Relaxed structures: Tl2SeI4

In Tl2SeI4, every Tl atom was replaced by Sc, Ga or In. Each began in the structure of Tl2SeI4, and the atoms and the lattice relaxed within its symmetry.

Tl2SeI4 (I4/mmm), relaxed in LDA (GPAW):
{"group": "I4/mmm", "cell": {"a": 7.777, "c": 8.479}, "sites": [["I", "8h", 0.2471, 0.2471, 0.5], ["Se", "2a", 0, 0, 0], ["Tl", "4d", 0, 0.5, 0.25]]}

Tl2SeI4 (I4/mmm), relaxed in optB88-vdW (CP2K):
{"group": "I4/mmm", "cell": {"a": 8.131, "c": 8.94}, "sites": [["I", "8h", 0.2495, 0.2495, 0.5], ["Se", "2a", 0, 0, 0], ["Tl", "4d", 0, 0.5, 0.25]]}

Sc2SeI4 (I4/mmm), unstable to distortion according to a learned potential, relaxed in PBEsol (VASP):
{"group": "I4/mmm", "cell": {"a": 7.525, "c": 7.043}, "sites": [["I", "8h", 0.2232, 0.2232, 0.5], ["Sc", "4d", 0, 0.5, 0.25], ["Se", "2a", 0, 0, 0]]}

Sc2SeI4 (I4/mmm), unstable to distortion according to a learned potential, relaxed in LDA (GPAW):
{"group": "I4/mmm", "cell": {"a": 7.454, "c": 6.972}, "sites": [["I", "8h", 0.2232, 0.2232, 0.5], ["Sc", "4d", 0, 0.5, 0.25], ["Se", "2a", 0, 0, 0]]}

Sc2SeI4 (I4/mmm), unstable to distortion according to a learned potential, relaxed in optB88-vdW (CP2K):
{"group": "I4/mmm", "cell": {"a": 7.762, "c": 7.225}, "sites": [["I", "8h", 0.2237, 0.2237, 0.5], ["Sc", "4d", 0, 0.5, 0.25], ["Se", "2a", 0, 0, 0]]}

Ga2SeI4 (I4/mmm), unstable to distortion according to a learned potential, relaxed in PBEsol (VASP):
{"group": "I4/mmm", "cell": {"a": 7.694, "c": 8.124}, "sites": [["Ga", "4d", 0, 0.5, 0.25], ["I", "8h", 0.2447, 0.2447, 0.5], ["Se", "2a", 0, 0, 0]]}

Ga2SeI4 (I4/mmm), unstable to distortion according to a learned potential, relaxed in LDA (GPAW):
{"group": "I4/mmm", "cell": {"a": 7.586, "c": 7.938}, "sites": [["Ga", "4d", 0, 0.5, 0.25], ["I", "8h", 0.2421, 0.2421, 0.5], ["Se", "2a", 0, 0, 0]]}

Ga2SeI4 (I4/mmm), unstable to distortion according to a learned potential, relaxed in optB88-vdW (CP2K):
{"group": "I4/mmm", "cell": {"a": 7.953, "c": 8.422}, "sites": [["Ga", "4d", 0, 0.5, 0.25], ["I", "8h", 0.2454, 0.2454, 0.5], ["Se", "2a", 0, 0, 0]]}

In2SeI4 (I4/mmm), relaxed in PBEsol (VASP):
{"group": "I4/mmm", "cell": {"a": 7.869, "c": 8.613}, "sites": [["I", "8h", 0.249, 0.249, 0.5], ["In", "4d", 0, 0.5, 0.25], ["Se", "2a", 0, 0, 0]]}

In2SeI4 (I4/mmm), relaxed in LDA (GPAW):
{"group": "I4/mmm", "cell": {"a": 7.726, "c": 8.362}, "sites": [["I", "8h", 0.2451, 0.2451, 0.5], ["In", "4d", 0, 0.5, 0.25], ["Se", "2a", 0, 0, 0]]}

In2SeI4 (I4/mmm), relaxed in optB88-vdW (CP2K):
{"group": "I4/mmm", "cell": {"a": 8.097, "c": 8.875}, "sites": [["I", "8h", 0.2485, 0.2485, 0.5], ["In", "4d", 0, 0.5, 0.25], ["Se", "2a", 0, 0, 0]]}

Sc2SeI4 (I4/mmm), held on the lattice of Tl2SeI4, relaxed in r2SCAN (our DFT code):
{"group": "I4/mmm", "cell": {"a": 8.127, "c": 8.996}, "sites": [["I", "8h", 0.2337, 0.2337, 0.5], ["Sc", "4d", 0, 0.5, 0.25], ["Se", "2a", 0, 0, 0]]}

Sc2SeI4 (I4/mmm), held on the lattice of Tl2SeI4, relaxed in PBEsol (VASP):
{"group": "I4/mmm", "cell": {"a": 7.927, "c": 8.755}, "sites": [["I", "8h", 0.2332, 0.2332, 0.5], ["Sc", "4d", 0, 0.5, 0.25], ["Se", "2a", 0, 0, 0]]}

Sc2SeI4 (I4/mmm), held on the lattice of Tl2SeI4, relaxed in LDA (GPAW):
{"group": "I4/mmm", "cell": {"a": 7.782, "c": 8.481}, "sites": [["I", "8h", 0.2312, 0.2312, 0.5], ["Sc", "4d", 0, 0.5, 0.25], ["Se", "2a", 0, 0, 0]]}

Sc2SeI4 (I4/mmm), held on the lattice of Tl2SeI4, relaxed in optB88-vdW (CP2K):
{"group": "I4/mmm", "cell": {"a": 8.133, "c": 8.945}, "sites": [["I", "8h", 0.2322, 0.2322, 0.5], ["Sc", "4d", 0, 0.5, 0.25], ["Se", "2a", 0, 0, 0]]}
